Relaxed structures: Al3Zn

In Al3Zn, one Al atom in 24 was replaced by Ni, Cu or Cd. All runs used one cell of 32 atoms, in which the atoms and the lattice relaxed.

Ni substituting for Al in Al3Zn (Pm-3m), 1 in 24, relaxed in PBE (VASP):
{"group": "P4/mmm", "cell": {"a": 8.054, "c": 7.873}, "sites": [["Al", "1b", 0, 0, 0.5], ["Al", "1c", 0.5, 0.5, 0], ["Al", "1d", 0.5, 0.5, 0.5], ["Al", "2e", 0, 0.5, 0.5], ["Al", "2f", 0, 0.5, 0], ["Al", "8s", 0, 0.2426, 0.2378], ["Al", "8t", 0.2475, 0.5, 0.2502], ["Ni", "1a", 0, 0, 0], ["Zn", "4j", 0.2485, 0.2485, 0], ["Zn", "4k", 0.2446, 0.2446, 0.5]]}

Cu substituting for Al in Al3Zn (Pm-3m), 1 in 24, relaxed in PBE (VASP):
{"group": "P4/mmm", "cell": {"a": 8.039, "c": 7.969}, "sites": [["Al", "1b", 0, 0, 0.5], ["Al", "1c", 0.5, 0.5, 0], ["Al", "1d", 0.5, 0.5, 0.5], ["Al", "2e", 0, 0.5, 0.5], ["Al", "2f", 0, 0.5, 0], ["Al", "8s", 0, 0.2464, 0.2439], ["Al", "8t", 0.2487, 0.5, 0.2498], ["Cu", "1a", 0, 0, 0], ["Zn", "4j", 0.2487, 0.2487, 0], ["Zn", "4k", 0.2476, 0.2476, 0.5]]}

Cd substituting for Al in Al3Zn (Pm-3m), 1 in 24, relaxed in PBE (VASP):
{"group": "P4/mmm", "cell": {"a": 8.081, "c": 8.093}, "sites": [["Al", "1b", 0, 0, 0.5], ["Al", "1c", 0.5, 0.5, 0], ["Al", "1d", 0.5, 0.5, 0.5], ["Al", "2e", 0, 0.5, 0.5], ["Al", "2f", 0, 0.5, 0], ["Al", "8s", 0, 0.2544, 0.2549], ["Al", "8t", 0.2505, 0.5, 0.2502], ["Cd", "1a", 0, 0, 0], ["Zn", "4j", 0.2553, 0.2553, 0], ["Zn", "4k", 0.2507, 0.2507, 0.5]]}
